Trigonal Ti4FeIr2Cu from first principles

This crystal was built from Ti4FeIr2Co (R-3m; itself made from Ti2FeIr by substitution) by replacing Co by Cu.

We optimised the atoms and lattice with plane-wave PBEsol in Quantum ESPRESSO, keeping the symmetry. For comparison we relaxed it with the machine-learned potential MACE-MPA-0.

Computing times, on virtual CPUs of a shared server
Method | k-points | One run
PBEsol (Quantum ESPRESSO) | 10×10×10 | 6.6 min on 16 CPUs
MACE-MPA-0 | n/a | under 1 s on 1 CPU
One run is the wall time to compute the 8-atom cell from scratch, at fixed geometry with those k-points, plus any analysis of its bands, orbitals and charges, which differs between methods.

The density of states is a broadened average over interpolated bands, and can be 20% or more from the value at the Fermi level itself. The spins were started parallel, and another order may lie lower.

The crystal is trigonal (R-3m). Its primitive cell in extended XYZ format, in Å:
8
Lattice="-2.1456 3.7163 0 2.1456 3.7163 0 2.1456 -1.2388 -7.0089" pbc="T T T"
Ti 0 4.955 -0.84
Ti 2.146 1.239 -6.169
Ti 0 2.478 -4.429
Ti 2.146 3.716 -2.58
Fe 0 0 0
Cu 2.146 1.239 -3.504
Ir 0 2.478 -1.755
Ir 2.146 3.716 -5.254

Formation energy (eV/atom): PBEsol gives −0.587, MACE-MPA-0 gives −0.589
Spin moment per atom (μB): PBEsol gives 0.06
Volume per atom (Å³): PBEsol gives 13.97, MACE-MPA-0 gives 14.59
Bulk modulus (GPa): MACE-MPA-0 gives 177
Density of states at E_F (states/eV per atom): PBEsol gives 0.77

It has no band gap in PBEsol.

At 0 K, MACE-MPA-0 finds a vibration that is very soft or unstable.